Relaxed structures: Cu2GeSeTe2

In Cu2GeSeTe2, a fraction x of the Se atoms was replaced by S. Every composition used one cell of 12 atoms with 2 of these sites, and the atoms and the lattice relaxed.

Cu2GeSeTe2 (Cm), relaxed in r2SCAN:
{"group": "Cm", "cell": {"a": 7.107, "b": 12.413, "c": 4.241, "beta": 126.62}, "sites": [["Cu", "4b", 0, 0.341, 0], ["Ge", "2a", 0.0135, 0, 0.0135], ["Se", "2a", 0.2594, 0, 0.7597], ["Te", "4b", 0.2453, 0.3292, 0.7452]]}

Cu2GeSeTe2 (Cm), relaxed in PBEsol:
{"group": "Cm", "cell": {"a": 7.04, "b": 12.329, "c": 4.224, "beta": 126.86}, "sites": [["Cu", "4b", 0.0001, 0.3412, 0.9999], ["Ge", "2a", 0.0151, 0, 0.0152], ["Se", "2a", 0.2627, 0, 0.7631], ["Te", "4b", 0.2428, 0.3279, 0.7427]]}

Cu4Ge2SeSTe4 (Cm), relaxed in PBEsol:
{"group": "Cm", "cell": {"a": 6.963, "b": 12.257, "c": 6.966, "beta": 105.94}, "sites": [["Cu", "4b", 0.0003, 0.1597, 0.5015], ["Cu", "4b", 0.005, 0.3506, 0.9936], ["Ge", "2a", 0.4812, 0.5, 0.0063], ["Ge", "2a", 0.4944, 0, 0.5183], ["S", "2a", 0.1205, 0.5, 0.8769], ["Se", "2a", 0.1185, 0, 0.3831], ["Te", "4b", 0.127, 0.3293, 0.3696], ["Te", "4b", 0.1287, 0.1729, 0.8747]]}

Cu2GeSTe2 (Cm), relaxed in PBEsol:
{"group": "Cm", "cell": {"a": 6.894, "b": 12.182, "c": 4.15, "beta": 126.97}, "sites": [["Cu", "4b", 0.4894, 0.1503, 0.9898], ["Ge", "2a", 0.0331, 0, 0.033], ["S", "2a", 0.2583, 0, 0.7579], ["Te", "4b", 0.2466, 0.3282, 0.7465]]}
